Relaxed structures: CuInSTe

In CuInSTe, every Cu atom was replaced by Ag or Au. Each began in the structure of CuInSTe, and the atoms and the lattice relaxed within its symmetry.

CuInSTe (R3m), relaxed in r2SCAN (our DFT code):
{"group": "R3m", "cell": {"a": 4.209, "c": 20.288}, "sites": [["Cu", "3a", 0, 0, 0.0002], ["In", "3a", 0, 0, 0.5039], ["S", "3a", 0, 0, 0.8862], ["Te", "3a", 0, 0, 0.3685]]}

CuInSTe (R3m), relaxed in rSCAN (VASP):
{"group": "R3m", "cell": {"a": 4.206, "c": 20.272}, "sites": [["Cu", "3a", 0, 0, 0.9998], ["In", "3a", 0, 0, 0.496], ["S", "3a", 0, 0, 0.1138], ["Te", "3a", 0, 0, 0.6316]]}

CuInSTe (R3m), relaxed in HSE06 (our DFT code):
{"group": "R3m", "cell": {"a": 4.219, "c": 20.296}, "sites": [["Cu", "3a", 0, 0, 0.9989], ["In", "3a", 0, 0, 0.4968], ["S", "3a", 0, 0, 0.1151], ["Te", "3a", 0, 0, 0.6304]]}

CuInSTe (R3m), relaxed in optB88-vdW (SIESTA):
{"group": "R3m", "cell": {"a": 4.274, "c": 20.511}, "sites": [["Cu", "3a", 0, 0, 0.0002], ["In", "3a", 0, 0, 0.5041], ["S", "3a", 0, 0, 0.887], ["Te", "3a", 0, 0, 0.3674]]}

AgInSTe (R3m), relaxed in HSE06 (our DFT code):
{"group": "R3m", "cell": {"a": 4.366, "c": 21.467}, "sites": [["Ag", "3a", 0, 0, 0.0009], ["In", "3a", 0, 0, 0.4959], ["S", "3a", 0, 0, 0.1221], ["Te", "3a", 0, 0, 0.6223]]}

AuInSTe (R3m), relaxed in r2SCAN (our DFT code) (doubtful: two programs disagree under PBEsol):
{"group": "R3m", "cell": {"a": 4.434, "c": 20.763}, "sites": [["Au", "3a", 0, 0, 0.0116], ["In", "3a", 0, 0, 0.5045], ["S", "3a", 0, 0, 0.8734], ["Te", "3a", 0, 0, 0.3693]]}

AuInSTe (R3m), relaxed in PBEsol (our DFT code) (doubtful: two programs disagree under PBEsol):
{"group": "R3m", "cell": {"a": 4.373, "c": 20.688}, "sites": [["Au", "3a", 0, 0, 0.0026], ["In", "3a", 0, 0, 0.5064], ["S", "3a", 0, 0, 0.8784], ["Te", "3a", 0, 0, 0.3714]]}

AuInSTe (R3m), relaxed in rSCAN (VASP):
{"group": "R3m", "cell": {"a": 4.429, "c": 20.764}, "sites": [["Au", "3a", 0, 0, 0.9897], ["In", "3a", 0, 0, 0.4952], ["S", "3a", 0, 0, 0.126], ["Te", "3a", 0, 0, 0.6303]]}

AuInSTe (R3m), relaxed in HSE06 (our DFT code):
{"group": "R3m", "cell": {"a": 4.427, "c": 20.997}, "sites": [["Au", "3a", 0, 0, 0.9867], ["In", "3a", 0, 0, 0.4965], ["S", "3a", 0, 0, 0.1281], ["Te", "3a", 0, 0, 0.6299]]}

AuInSTe (R3m), relaxed in optB88-vdW (SIESTA):
{"group": "R3m", "cell": {"a": 4.477, "c": 21.043}, "sites": [["Au", "3a", 0, 0, 0.0024], ["In", "3a", 0, 0, 0.507], ["S", "3a", 0, 0, 0.8777], ["Te", "3a", 0, 0, 0.3717]]}
